Relaxed structures: In2Al3N5

Hydrostatic pressure was applied to In2Al3N5. The atoms and the lattice relaxed at each pressure.

In2Al3N5 (R-3m), at 2.5 GPa, relaxed in r2SCAN (VASP):
{"group": "R-3m", "cell": {"a": 3.02, "c": 37.543}, "sites": [["Al", "3b", 0, 0, 0.5], ["Al", "6c", 0, 0, 0.3027], ["In", "6c", 0, 0, 0.0986], ["N", "3a", 0, 0, 0], ["N", "6c", 0, 0, 0.196], ["N", "6c", 0, 0, 0.3933]]}

In2Al3N5 (R-3m), at 2.5 GPa, relaxed in PBEsol (Quantum ESPRESSO):
{"group": "R-3m", "cell": {"a": 3.021, "c": 37.533}, "sites": [["Al", "3b", 0, 0, 0.5], ["Al", "6c", 0, 0, 0.3026], ["In", "6c", 0, 0, 0.0987], ["N", "3a", 0, 0, 0], ["N", "6c", 0, 0, 0.196], ["N", "6c", 0, 0, 0.3933]]}

In2Al3N5 (R-3m), at 5 GPa, relaxed in r2SCAN (VASP):
{"group": "R-3m", "cell": {"a": 3.01, "c": 37.422}, "sites": [["Al", "3b", 0, 0, 0.5], ["Al", "6c", 0, 0, 0.3027], ["In", "6c", 0, 0, 0.0986], ["N", "3a", 0, 0, 0], ["N", "6c", 0, 0, 0.196], ["N", "6c", 0, 0, 0.3933]]}

In2Al3N5 (R-3m), at 5 GPa, relaxed in PBEsol (Quantum ESPRESSO):
{"group": "R-3m", "cell": {"a": 3.01, "c": 37.408}, "sites": [["Al", "3b", 0, 0, 0.5], ["Al", "6c", 0, 0, 0.3026], ["In", "6c", 0, 0, 0.0987], ["N", "3a", 0, 0, 0], ["N", "6c", 0, 0, 0.196], ["N", "6c", 0, 0, 0.3933]]}

In2Al3N5 (R-3m), at 7.5 GPa, relaxed in r2SCAN (VASP):
{"group": "R-3m", "cell": {"a": 3.0, "c": 37.307}, "sites": [["Al", "3b", 0, 0, 0.5], ["Al", "6c", 0, 0, 0.3027], ["In", "6c", 0, 0, 0.0986], ["N", "3a", 0, 0, 0], ["N", "6c", 0, 0, 0.196], ["N", "6c", 0, 0, 0.3932]]}

In2Al3N5 (R-3m), at 7.5 GPa, relaxed in PBEsol (Quantum ESPRESSO):
{"group": "R-3m", "cell": {"a": 3.0, "c": 37.288}, "sites": [["Al", "3b", 0, 0, 0.5], ["Al", "6c", 0, 0, 0.3026], ["In", "6c", 0, 0, 0.0987], ["N", "3a", 0, 0, 0], ["N", "6c", 0, 0, 0.196], ["N", "6c", 0, 0, 0.3932]]}
